Relaxed structures: RbSbO2

Films of RbSbO2 with (001) faces were cut to different thicknesses. Each has the bulk's composition, and bare surfaces. The in-plane lattice was held at the bulk's, and all atoms relaxed.

RbSbO2 (C2/c), relaxed in r2SCAN+D3(BJ)-ATM:
{"group": "C2/c", "cell": {"a": 7.986, "b": 8.775, "c": 5.592, "beta": 123.21}, "sites": [["O", "8f", 0.1753, 0.4516, 0.7093], ["Rb", "4e", 0, 0.1394, 0.75], ["Sb", "4e", 0, 0.408, 0.25]]}

The (001) surface of RbSbO2 (C2/c), 4.7 Å film, relaxed in HSE06:
8
Lattice="6.1823 -0.1219 0 -0.8143 6.1297 0 0 0 15.6924" pbc="T T F"
Rb 4.678 3.428 6.469
Sb 1.553 0.891 6.674
O 1.936 2.714 6.763
O 5.755 0.787 7.059
O 1.606 0.41 8.634
O 4.61 4.613 8.929
Sb 5.807 0.306 9.018
Rb 1.868 3.899 9.224

The (001) surface of RbSbO2 (C2/c), 4.7 Å film, relaxed in PBEsol:
8
Lattice="5.9787 0 0 -0.6704 5.941 0 0 0 15.6924" pbc="T T F"
Rb 4.648 3.484 6.431
Sb 1.619 0.897 6.726
O 1.828 2.77 6.724
O 5.573 0.746 6.954
O 1.571 0.558 8.739
Sb 5.524 0.407 8.966
O 4.646 4.475 8.969
Rb 1.825 3.761 9.261

The (001) surface of RbSbO2 (C2/c), 4.7 Å film, relaxed in r2SCAN:
8
Lattice="6.0218 -0.0154 0 -0.6904 5.9821 0 0 0 15.6924" pbc="T T F"
Rb 4.674 3.489 6.419
Sb 1.615 0.892 6.721
O 1.816 2.757 6.723
O 5.625 0.732 6.968
O 1.566 0.562 8.724
Sb 5.576 0.402 8.971
O 4.685 4.52 8.97
Rb 1.828 3.788 9.273

The (001) surface of RbSbO2 (C2/c), 4.7 Å film, relaxed in r2SCAN+D3(BJ)-ATM:
8
Lattice="5.932 0.0533 0 -0.6121 5.9006 0 0 0 15.6924" pbc="T T F"
Rb 4.639 3.539 6.394
Sb 1.63 0.886 6.734
O 1.8 2.754 6.712
O 5.548 0.768 6.951
O 1.552 0.592 8.741
Sb 5.47 0.474 8.959
O 4.688 4.507 8.981
Rb 1.849 3.722 9.298

The (001) surface of RbSbO2 (C2/c), 7.0 Å film, relaxed in HSE06:
12
Lattice="6.1823 -0.1219 0 -0.8143 6.1297 0 0 0 18.029" pbc="T T F"
Rb 4.94 3.459 6.4
O 1.531 2.764 6.595
O 6.115 0.141 6.938
Sb 1.779 0.93 6.877
O 1.515 0.884 8.906
Sb 5.726 0.417 9.014
Rb 1.68 4.033 9.014
O 4.79 4.549 9.123
O 6.045 0.062 11.091
Sb 4.774 4.282 11.152
O 2.923 4.323 11.434
Rb 2.615 0.858 11.629

The (001) surface of RbSbO2 (C2/c), 7.0 Å film, relaxed in PBEsol:
12
Lattice="5.9787 0 0 -0.6704 5.941 0 0 0 18.029" pbc="T T F"
Rb 4.802 3.473 6.38
O 1.763 2.741 6.568
O 5.864 0.404 6.914
Sb 1.815 0.887 6.922
Sb 5.455 0.598 9.014
O 1.473 0.911 8.969
Rb 1.739 3.918 9.014
O 4.698 4.52 9.06
O 5.693 0.213 11.115
Sb 4.76 4.183 11.107
O 2.911 4.026 11.461
Rb 2.525 0.925 11.649

The (001) surface of RbSbO2 (C2/c), 7.0 Å film, relaxed in r2SCAN:
12
Lattice="6.0218 -0.0154 0 -0.6904 5.9821 0 0 0 18.029" pbc="T T F"
Rb 4.809 3.457 6.376
O 1.72 2.716 6.563
O 5.896 0.367 6.921
Sb 1.79 0.868 6.899
O 1.466 0.896 8.939
Sb 5.502 0.58 9.014
Rb 1.748 3.934 9.014
O 4.735 4.555 9.09
O 5.758 0.212 11.108
Sb 4.799 4.236 11.13
O 2.955 4.098 11.466
Rb 2.565 0.946 11.653

The (001) surface of RbSbO2 (C2/c), 7.0 Å film, relaxed in r2SCAN+D3(BJ)-ATM:
12
Lattice="5.932 0.0533 0 -0.6121 5.9006 0 0 0 18.029" pbc="T T F"
Rb 4.756 3.482 6.355
O 1.768 2.691 6.55
O 5.791 0.47 6.919
Sb 1.789 0.847 6.908
O 1.449 0.9 8.946
Sb 5.394 0.664 9.014
Rb 1.796 3.879 9.014
O 4.718 4.558 9.083
O 5.632 0.292 11.11
Sb 4.808 4.226 11.121
O 2.974 4.04 11.479
Rb 2.522 0.983 11.674

The (001) surface of RbSbO2 (C2/c), 9.3 Å film, relaxed in HSE06:
16
Lattice="6.1823 -0.1219 0 -0.8143 6.1297 0 0 0 20.3655" pbc="T T F"
Rb 4.799 3.533 6.487
O 1.407 2.832 6.629
Sb 1.56 0.97 6.782
O 5.863 0.299 6.942
O 1.442 0.821 8.818
Rb 1.715 4.065 9.011
Sb 5.638 0.501 9.051
O 4.589 4.696 9.197
O 6.044 0.164 11.168
Sb 4.996 4.359 11.314
Rb 2.736 0.917 11.355
O 3.009 4.16 11.547
O 4.771 4.561 13.423
Sb 2.891 4.012 13.584
O 3.045 2.15 13.736
Rb 5.835 1.327 13.878

The (001) surface of RbSbO2 (C2/c), 9.3 Å film, relaxed in PBEsol:
16
Lattice="5.9787 0 0 -0.6704 5.941 0 0 0 20.3655" pbc="T T F"
Rb 4.662 3.555 6.45
O 1.582 2.822 6.559
Sb 1.594 0.945 6.782
O 5.63 0.535 6.932
O 1.451 0.865 8.846
Rb 1.744 3.959 8.994
Sb 5.424 0.659 9.064
O 4.559 4.638 9.157
O 5.821 0.289 11.208
Sb 4.957 4.268 11.302
Rb 2.658 0.967 11.372
O 2.951 4.061 11.519
O 4.75 4.391 13.434
Sb 2.808 3.982 13.583
O 2.819 2.105 13.807
Rb 5.719 1.372 13.915

The (001) surface of RbSbO2 (C2/c), 9.3 Å film, relaxed in r2SCAN:
16
Lattice="6.0218 -0.0154 0 -0.6904 5.9821 0 0 0 20.3655" pbc="T T F"
Rb 4.68 3.511 6.439
O 1.575 2.765 6.558
Sb 1.603 0.898 6.784
O 5.696 0.464 6.928
O 1.434 0.841 8.836
Sb 5.461 0.62 9.046
Rb 1.749 3.958 8.993
O 4.593 4.653 9.175
O 5.85 0.28 11.191
Sb 4.982 4.313 11.32
Rb 2.671 0.99 11.373
O 2.987 4.107 11.53
O 4.747 4.468 13.438
Sb 2.818 4.049 13.581
O 2.846 2.183 13.807
Rb 5.763 1.421 13.927

The (001) surface of RbSbO2 (C2/c), 9.3 Å film, relaxed in r2SCAN+D3(BJ)-ATM:
16
Lattice="5.932 0.0533 0 -0.6121 5.9006 0 0 0 20.3655" pbc="T T F"
Rb 4.624 3.538 6.414
O 1.618 2.741 6.536
Sb 1.606 0.878 6.789
O 5.598 0.559 6.93
O 1.426 0.851 8.84
Rb 1.784 3.903 8.988
Sb 5.364 0.695 9.05
O 4.59 4.646 9.169
O 5.753 0.345 11.197
Sb 4.98 4.295 11.315
Rb 2.628 1.034 11.377
O 2.986 4.087 11.526
O 4.745 4.432 13.435
Sb 2.806 4.059 13.577
O 2.793 2.196 13.83
Rb 5.719 1.452 13.952
